Relaxed structures: TiNi2Cu

Films of TiNi2Cu with (110) faces were cut to different thicknesses. Each has the bulk's composition, and bare surfaces. The in-plane lattice was held at the bulk's, and all atoms relaxed.

TiNi2Cu (P4/mmm), relaxed in r2SCAN:
{"group": "P4/mmm", "cell": {"a": 3.04, "c": 5.195}, "sites": [["Cu", "1b", 0, 0, 0.5], ["Ni", "2h", 0.5, 0.5, 0.2565], ["Ti", "1a", 0, 0, 0]]}

TiNi2Cu (P4/mmm), relaxed in PBEsol:
{"group": "P4/mmm", "cell": {"a": 3.029, "c": 5.166}, "sites": [["Cu", "1b", 0, 0, 0.5], ["Ni", "2h", 0.5, 0.5, 0.2561], ["Ti", "1a", 0, 0, 0]]}

TiNi2Cu (P4/mmm), relaxed in r2SCAN+rVV10:
{"group": "P4/mmm", "cell": {"a": 3.029, "c": 5.179}, "sites": [["Cu", "1b", 0, 0, 0.5], ["Ni", "2h", 0.5, 0.5, 0.2568], ["Ti", "1a", 0, 0, 0]]}

The (110) surface of TiNi2Cu (P4/mmm), 4.3 Å film, relaxed in r2SCAN:
8
Lattice="5.1951 0 0 0 4.2985 0 0 0 15.1426" pbc="T T F"
Ti 0 2.149 6.45
Cu 2.598 2.149 6.368
Ni 1.316 0 6.724
Ni 3.879 0 6.724
Ni 1.316 2.149 8.418
Ni 3.879 2.149 8.418
Ti 0 0 8.693
Cu 2.598 0 8.775

The (110) surface of TiNi2Cu (P4/mmm), 4.3 Å film, relaxed in PBEsol:
8
Lattice="5.1663 0 0 0 4.284 0 0 0 15.1426" pbc="T T F"
Ti 0 2.142 6.447
Cu 2.583 2.142 6.352
Ni 1.31 0 6.733
Ni 3.857 0 6.733
Ni 1.31 2.142 8.41
Ni 3.857 2.142 8.41
Ti 0 0 8.695
Cu 2.583 0 8.79

The (110) surface of TiNi2Cu (P4/mmm), 4.3 Å film, relaxed in r2SCAN+rVV10:
8
Lattice="5.1787 0 0 0 4.284 0 0 0 15.1426" pbc="T T F"
Ti 0 2.142 6.443
Cu 2.589 2.142 6.362
Ni 1.315 0 6.73
Ni 3.864 0 6.73
Ni 1.315 2.142 8.413
Ni 3.864 2.142 8.413
Ti 0 0 8.7
Cu 2.589 0 8.781

The (110) surface of TiNi2Cu (P4/mmm), 6.4 Å film, relaxed in r2SCAN:
12
Lattice="5.1951 0 0 0 4.2985 0 0 0 17.2852" pbc="T T F"
Ti 0 2.149 6.457
Cu 2.598 2.149 6.533
Ni 1.327 0 6.631
Ni 3.868 0 6.631
Ti 0 0 8.643
Cu 2.598 0 8.643
Ni 1.287 2.149 8.643
Ni 3.908 2.149 8.643
Ni 1.327 0 10.654
Ni 3.868 0 10.654
Ti 0 2.149 10.828
Cu 2.598 2.149 10.752

The (110) surface of TiNi2Cu (P4/mmm), 6.4 Å film, relaxed in PBEsol:
12
Lattice="5.1663 0 0 0 4.284 0 0 0 17.2852" pbc="T T F"
Ti 0 2.142 6.466
Cu 2.583 2.142 6.535
Ni 1.317 0 6.633
Ni 3.85 0 6.633
Ti 0 0 8.643
Cu 2.583 0 8.643
Ni 1.278 2.142 8.643
Ni 3.888 2.142 8.643
Ni 1.317 0 10.653
Ni 3.85 0 10.653
Ti 0 2.142 10.819
Cu 2.583 2.142 10.75

The (110) surface of TiNi2Cu (P4/mmm), 6.4 Å film, relaxed in r2SCAN+rVV10:
12
Lattice="5.1787 0 0 0 4.284 0 0 0 17.2852" pbc="T T F"
Ti 0 2.142 6.453
Cu 2.589 2.142 6.539
Ni 1.325 0 6.634
Ni 3.854 0 6.634
Ti 0 0 8.643
Cu 2.589 0 8.643
Ni 1.284 2.142 8.643
Ni 3.895 2.142 8.643
Ni 1.325 0 10.651
Ni 3.854 0 10.651
Cu 2.589 2.142 10.747
Ti 0 2.142 10.832

The (110) surface of TiNi2Cu (P4/mmm), 8.6 Å film, relaxed in r2SCAN:
16
Lattice="5.1951 0 0 0 4.2985 0 0 0 19.4278" pbc="T T F"
Ti 0 2.149 6.388
Cu 2.598 2.149 6.358
Ni 1.366 0 6.721
Ni 3.829 0 6.721
Ni 1.305 2.149 8.456
Ni 3.89 2.149 8.456
Ti 0 0 8.661
Cu 2.598 0 8.88
Cu 2.598 2.149 10.548
Ti 0 2.149 10.767
Ni 1.305 0 10.972
Ni 3.89 0 10.972
Ni 1.366 2.149 12.707
Ni 3.829 2.149 12.707
Ti 0 0 13.039
Cu 2.598 0 13.07

The (110) surface of TiNi2Cu (P4/mmm), 8.6 Å film, relaxed in PBEsol:
16
Lattice="5.1663 0 0 0 4.284 0 0 0 19.4278" pbc="T T F"
Ti 0 2.142 6.394
Cu 2.583 2.142 6.355
Ni 1.355 0 6.733
Ni 3.812 0 6.733
Ni 1.297 2.142 8.45
Ni 3.869 2.142 8.45
Ti 0 0 8.672
Cu 2.583 0 8.889
Cu 2.583 2.142 10.539
Ti 0 2.142 10.756
Ni 1.297 0 10.978
Ni 3.869 0 10.978
Ni 1.355 2.142 12.695
Ni 3.812 2.142 12.695
Ti 0 0 13.034
Cu 2.583 0 13.073

The (110) surface of TiNi2Cu (P4/mmm), 8.6 Å film, relaxed in r2SCAN+rVV10:
16
Lattice="5.1787 0 0 0 4.284 0 0 0 19.4278" pbc="T T F"
Ti 0 2.142 6.387
Cu 2.589 2.142 6.362
Ni 1.363 0 6.73
Ni 3.816 0 6.73
Ni 1.302 2.142 8.456
Ni 3.877 2.142 8.456
Ti 0 0 8.667
Cu 2.589 0 8.886
Cu 2.589 2.142 10.542
Ti 0 2.142 10.76
Ni 1.302 0 10.972
Ni 3.877 0 10.972
Ni 1.363 2.142 12.698
Ni 3.816 2.142 12.698
Ti 0 0 13.041
Cu 2.589 0 13.066

The (110) surface of TiNi2Cu (P4/mmm), 10.7 Å film, relaxed in r2SCAN:
20
Lattice="5.1951 0 0 0 4.2985 0 0 0 21.5705" pbc="T T F"
Ti 0 2.149 6.434
Cu 2.598 2.149 6.477
Ni 1.341 0 6.658
Ni 3.854 0 6.658
Ti 0 0 8.617
Ni 1.31 2.149 8.588
Ni 3.885 2.149 8.588
Cu 2.598 0 8.73
Ni 1.317 0 10.785
Ni 3.878 0 10.785
Ti 0 2.149 10.785
Cu 2.598 2.149 10.785
Cu 2.598 0 12.841
Ti 0 0 12.953
Ni 1.31 2.149 12.983
Ni 3.885 2.149 12.983
Ni 1.341 0 14.912
Ni 3.854 0 14.912
Ti 0 2.149 15.136
Cu 2.598 2.149 15.093

The (110) surface of TiNi2Cu (P4/mmm), 10.7 Å film, relaxed in PBEsol:
20
Lattice="5.1663 0 0 0 4.284 0 0 0 21.5705" pbc="T T F"
Ti 0 2.142 6.45
Cu 2.583 2.142 6.48
Ni 1.331 0 6.669
Ni 3.836 0 6.669
Ti 0 0 8.627
Ni 1.301 2.142 8.591
Ni 3.865 2.142 8.591
Cu 2.583 0 8.737
Ni 1.308 0 10.785
Ni 3.858 0 10.785
Ti 0 2.142 10.785
Cu 2.583 2.142 10.785
Cu 2.583 0 12.834
Ti 0 0 12.943
Ni 1.301 2.142 12.98
Ni 3.865 2.142 12.98
Ni 1.331 0 14.901
Ni 3.836 0 14.901
Ti 0 2.142 15.121
Cu 2.583 2.142 15.09

The (110) surface of TiNi2Cu (P4/mmm), 10.7 Å film, relaxed in r2SCAN+rVV10:
20
Lattice="5.1787 0 0 0 4.284 0 0 0 21.5705" pbc="T T F"
Ti 0 2.142 6.437
Cu 2.589 2.142 6.486
Ni 1.339 0 6.67
Ni 3.84 0 6.67
Ti 0 0 8.624
Ni 1.307 2.142 8.594
Ni 3.871 2.142 8.594
Cu 2.589 0 8.738
Ni 1.314 0 10.785
Ni 3.865 0 10.785
Ti 0 2.142 10.785
Cu 2.589 2.142 10.785
Cu 2.589 0 12.833
Ti 0 0 12.946
Ni 1.307 2.142 12.977
Ni 3.871 2.142 12.977
Ni 1.339 0 14.901
Ni 3.84 0 14.901
Ti 0 2.142 15.133
Cu 2.589 2.142 15.085
